Relaxed structures: WTiMoS6

Sheets with different numbers of layers were taken from layered WTiMoS6, stacked as in the bulk. Each sheet stands free in vacuum, and its atoms and in-plane lattice relaxed.

A sheet of WTiMoS6 (Cm), 1 layer, relaxed in PBE+D3(BJ) (VASP):
9
Lattice="3.1945 0 0 -1.5972 8.3458 0 0 0 16.1959" pbc="T T F"
S 0 3.679 6.497
S 1.597 0.968 6.553
S 1.597 6.465 6.592
Ti 0 0.094 8.1
Mo 1.597 2.848 8.1
W 0 5.436 8.1
S 1.597 0.968 9.648
S 1.597 6.465 9.609
S 0 3.679 9.703

A sheet of WTiMoS6 (Cm), 2 layers, relaxed in PBE+D3(BJ) (VASP):
18
Lattice="3.192 0 0 -1.596 8.3409 0 0 0 22.0787" pbc="T T F"
S 1.596 0.967 6.531
S 0 3.677 6.48
S 1.596 6.458 6.573
Ti 0 0.088 8.08
Mo 1.596 2.845 8.084
W 0 5.431 8.089
S 1.596 0.961 9.62
S 1.596 6.467 9.586
S 0 3.678 9.682
S 0 7.395 12.399
S 0 1.841 12.501
S 1.596 4.677 12.461
W 1.596 0.808 13.998
Ti 0 3.801 14.006
Mo 1.596 6.56 13.996
S 0 1.832 15.514
S 1.596 4.683 15.549
S 0 7.389 15.601
